Relaxed structures: Al3As2Sb

Hydrostatic pressure was applied to Al3As2Sb. The atoms and the lattice relaxed at each pressure.

Al3As2Sb (P3m1), relaxed in r2SCAN (VASP):
{"group": "P3m1", "cell": {"a": 4.121, "c": 20.404}, "sites": [["Al", "1b", "1/3", "2/3", 0.0005], ["Al", "1b", "1/3", "2/3", 0.3193], ["Al", "1b", "1/3", "2/3", 0.6818], ["Al", "1c", "2/3", "1/3", 0.16], ["Al", "1c", "2/3", "1/3", 0.5007], ["Al", "1c", "2/3", "1/3", 0.8409], ["As", "1b", "1/3", "2/3", 0.1216], ["As", "1b", "1/3", "2/3", 0.8027], ["As", "1c", "2/3", "1/3", 0.2813], ["As", "1c", "2/3", "1/3", 0.9621], ["Sb", "1b", "1/3", "2/3", 0.4501], ["Sb", "1c", "2/3", "1/3", 0.631]]}

Al3As2Sb (P3m1), at 1 GPa, relaxed in r2SCAN (VASP):
{"group": "P3m1", "cell": {"a": 4.1, "c": 20.312}, "sites": [["Al", "1b", "1/3", "2/3", 0.0005], ["Al", "1b", "1/3", "2/3", 0.3192], ["Al", "1b", "1/3", "2/3", 0.6819], ["Al", "1c", "2/3", "1/3", 0.16], ["Al", "1c", "2/3", "1/3", 0.5007], ["Al", "1c", "2/3", "1/3", 0.8409], ["As", "1b", "1/3", "2/3", 0.1217], ["As", "1b", "1/3", "2/3", 0.8028], ["As", "1c", "2/3", "1/3", 0.2813], ["As", "1c", "2/3", "1/3", 0.9621], ["Sb", "1b", "1/3", "2/3", 0.45], ["Sb", "1c", "2/3", "1/3", 0.6309]]}

Al3As2Sb (P3m1), at 1 GPa, relaxed in PBEsol (VASP):
{"group": "P3m1", "cell": {"a": 4.098, "c": 20.284}, "sites": [["Al", "1b", "1/3", "2/3", 0.0004], ["Al", "1b", "1/3", "2/3", 0.3191], ["Al", "1b", "1/3", "2/3", 0.6819], ["Al", "1c", "2/3", "1/3", 0.1599], ["Al", "1c", "2/3", "1/3", 0.5007], ["Al", "1c", "2/3", "1/3", 0.8409], ["As", "1b", "1/3", "2/3", 0.1218], ["As", "1b", "1/3", "2/3", 0.803], ["As", "1c", "2/3", "1/3", 0.2814], ["As", "1c", "2/3", "1/3", 0.9623], ["Sb", "1b", "1/3", "2/3", 0.4498], ["Sb", "1c", "2/3", "1/3", 0.6308]]}

Al3As2Sb (P3m1), at 2 GPa, relaxed in r2SCAN (VASP):
{"group": "P3m1", "cell": {"a": 4.081, "c": 20.227}, "sites": [["Al", "1b", "1/3", "2/3", 0.0005], ["Al", "1b", "1/3", "2/3", 0.3191], ["Al", "1b", "1/3", "2/3", 0.6821], ["Al", "1c", "2/3", "1/3", 0.16], ["Al", "1c", "2/3", "1/3", 0.5007], ["Al", "1c", "2/3", "1/3", 0.841], ["As", "1b", "1/3", "2/3", 0.1217], ["As", "1b", "1/3", "2/3", 0.803], ["As", "1c", "2/3", "1/3", 0.2812], ["As", "1c", "2/3", "1/3", 0.9622], ["Sb", "1b", "1/3", "2/3", 0.4498], ["Sb", "1c", "2/3", "1/3", 0.6308]]}

Al3As2Sb (P3m1), at 2 GPa, relaxed in PBEsol (VASP):
{"group": "P3m1", "cell": {"a": 4.078, "c": 20.196}, "sites": [["Al", "1b", "1/3", "2/3", 0.0004], ["Al", "1b", "1/3", "2/3", 0.319], ["Al", "1b", "1/3", "2/3", 0.682], ["Al", "1c", "2/3", "1/3", 0.1599], ["Al", "1c", "2/3", "1/3", 0.5007], ["Al", "1c", "2/3", "1/3", 0.8409], ["As", "1b", "1/3", "2/3", 0.1218], ["As", "1b", "1/3", "2/3", 0.8031], ["As", "1c", "2/3", "1/3", 0.2814], ["As", "1c", "2/3", "1/3", 0.9624], ["Sb", "1b", "1/3", "2/3", 0.4496], ["Sb", "1c", "2/3", "1/3", 0.6307]]}

Al3As2Sb (P3m1), at 4 GPa, relaxed in r2SCAN (VASP):
{"group": "P3m1", "cell": {"a": 4.046, "c": 20.072}, "sites": [["Al", "1b", "1/3", "2/3", 0.0005], ["Al", "1b", "1/3", "2/3", 0.3189], ["Al", "1b", "1/3", "2/3", 0.6824], ["Al", "1c", "2/3", "1/3", 0.1599], ["Al", "1c", "2/3", "1/3", 0.5008], ["Al", "1c", "2/3", "1/3", 0.8411], ["As", "1b", "1/3", "2/3", 0.1217], ["As", "1b", "1/3", "2/3", 0.8032], ["As", "1c", "2/3", "1/3", 0.2812], ["As", "1c", "2/3", "1/3", 0.9623], ["Sb", "1b", "1/3", "2/3", 0.4494], ["Sb", "1c", "2/3", "1/3", 0.6307]]}

Al3As2Sb (P3m1), at 4 GPa, relaxed in PBEsol (VASP):
{"group": "P3m1", "cell": {"a": 4.041, "c": 20.035}, "sites": [["Al", "1b", "1/3", "2/3", 0.0005], ["Al", "1b", "1/3", "2/3", 0.3188], ["Al", "1b", "1/3", "2/3", 0.6824], ["Al", "1c", "2/3", "1/3", 0.1598], ["Al", "1c", "2/3", "1/3", 0.5008], ["Al", "1c", "2/3", "1/3", 0.8411], ["As", "1b", "1/3", "2/3", 0.1219], ["As", "1b", "1/3", "2/3", 0.8034], ["As", "1c", "2/3", "1/3", 0.2813], ["As", "1c", "2/3", "1/3", 0.9625], ["Sb", "1b", "1/3", "2/3", 0.4492], ["Sb", "1c", "2/3", "1/3", 0.6305]]}
